MgSmZn (P-62m)

MgSmZn was built from MgLaZn (P-62m) by replacing La by Sm.

Method
PBEsol: plane-wave DFT, gave the structure
PET-OMat-S: machine-learned potential, relaxed for itself

Computing times, on virtual CPUs of a shared AMD EPYC server
Method | k-points | One run
PBEsol | 5×5×7 | 3.1 min on 2 CPUs
PET-OMat-S | n/a | under 1 s on 1 CPU
One run is the wall time to compute the 9-atom cell from scratch, at fixed geometry with those k-points, plus any analysis of its bands, orbitals and charges, which differs between methods.

PBEsol: Without U the 4f levels lie too near the Fermi level. The density of states is a broadened average over interpolated bands, and can be 20% or more from the value at the Fermi level itself. Bulk MgSmZn was computed with parallel spins. At its relaxed geometry under PBEsol, the lower of two antiparallel starts ends within 15 meV per magnetic atom, so the true order is left open.

Structure
data_MgSmZn
_symmetry_space_group_name_H-M 'P-62m'
_symmetry_Int_Tables_number 189
_cell_length_a 7.474
_cell_length_b 7.474
_cell_length_c 4.426
_cell_angle_alpha 90
_cell_angle_beta 90
_cell_angle_gamma 120
loop_
_atom_site_label
_atom_site_fract_x
_atom_site_fract_y
_atom_site_fract_z
Mg1 0 0.2396 0.5
Zn1 0 0 0
Zn2 0.3333 0.6667 0.5
Sm1 0 0.5798 0

Properties
Property | PBEsol | PET-OMat-S
Formation energy (eV/atom) | −0.202 | −0.272
Spin moment per atom (μB) | 2.12 | n/a
Volume per atom (Å³) | 23.79 | 23.75
Bulk modulus (GPa) | n/a | 49
Density of states at E_F (states/eV per atom) | 4.14 | n/a

It has no band gap in PBEsol, and the states at the Fermi level are mainly Sm f. r2SCAN in a DFT program has no result, as its electronic state failed the program's own checks.

Stability
At 0 K, PET-OMat-S finds no imaginary vibration in a supercell of 18 atoms.